Relaxed structures: MgZn2

One point defect at a time was put into MgZn2: Mg vacancy; Zn vacancy. The perfect cell has 24 atoms. Its lattice was held, and the atoms relaxed.

MgZn2 (Fd-3m), relaxed in LDA (SIESTA):
{"group": "Fd-3m", "origin": 2, "cell": {"a": 7.087}, "sites": [["Mg", "8a", 0.125, 0.125, 0.125], ["Zn", "16d", 0, 0, 0.5]]}

A neutral Mg vacancy in MgZn2 (Fd-3m), 24-atom cell, relaxed in PBE (VASP):
{"group": "P-43m", "cell": {"a": 7.375}, "sites": [["Mg", "3c", 0, 0.5, 0.5], ["Mg", "4e", 0.2391, 0.2391, 0.7609], ["Zn", "4e", 0.3751, 0.3751, 0.3751], ["Zn", "12i", 0.1258, 0.1258, 0.376]]}

A neutral Mg vacancy in MgZn2 (Fd-3m), 24-atom cell, relaxed in LDA (SIESTA):
{"group": "P-43m", "cell": {"a": 7.087}, "sites": [["Mg", "3c", 0, 0.5, 0.5], ["Mg", "4e", 0.2394, 0.2394, 0.7606], ["Zn", "4e", 0.3752, 0.3752, 0.3752], ["Zn", "12i", 0.1265, 0.1265, 0.3778]]}

A neutral Zn vacancy in MgZn2 (Fd-3m), 24-atom cell, relaxed in PBE (VASP):
{"group": "R-3m", "cell": {"a": 10.43, "c": 12.774}, "sites": [["Mg", "6c", 0, 0, 0.126], ["Mg", "18h", 0.0007, 0.5003, 0.8765], ["Zn", "9d", 0, 0.5, 0.5], ["Zn", "18f", 0, 0.253, 0], ["Zn", "18h", 0.0815, 0.1631, 0.6593]]}

A neutral Zn vacancy in MgZn2 (Fd-3m), 24-atom cell, relaxed in LDA (SIESTA):
{"group": "R-3m", "cell": {"a": 10.022, "c": 12.275}, "sites": [["Mg", "6c", 0, 0, 0.1263], ["Mg", "18h", 0.001, 0.5005, 0.8764], ["Zn", "9d", 0, 0.5, 0.5], ["Zn", "18f", 0, 0.2527, 0], ["Zn", "18h", 0.082, 0.1641, 0.6623]]}
